Relaxed structures: NaCl

In NaCl, a fraction x of the Na atoms was replaced by Li. Every composition used one cell of 8 atoms with 4 of these sites, and the atoms and the lattice relaxed.

Na3LiCl4 (Pm-3m), unstable to distortion according to a learned potential, relaxed in PBE (Quantum ESPRESSO):
{"group": "Pm-3m", "cell": {"a": 5.599}, "sites": [["Cl", "1b", 0.5, 0.5, 0.5], ["Cl", "3d", 0, 0, 0.5], ["Li", "1a", 0, 0, 0], ["Na", "3c", 0, 0.5, 0.5]]}

NaLiCl2 (P4/mmm), relaxed in PBE (Quantum ESPRESSO):
{"group": "P4/mmm", "cell": {"a": 3.872, "c": 5.472}, "sites": [["Cl", "1b", 0, 0, 0.5], ["Cl", "1c", 0.5, 0.5, 0], ["Li", "1a", 0, 0, 0], ["Na", "1d", 0.5, 0.5, 0.5]]}

NaLi3Cl4 (Pm-3m), relaxed in PBE (Quantum ESPRESSO):
{"group": "Pm-3m", "cell": {"a": 5.329}, "sites": [["Cl", "1a", 0, 0, 0], ["Cl", "3c", 0, 0.5, 0.5], ["Li", "3d", 0, 0, 0.5], ["Na", "1b", 0.5, 0.5, 0.5]]}
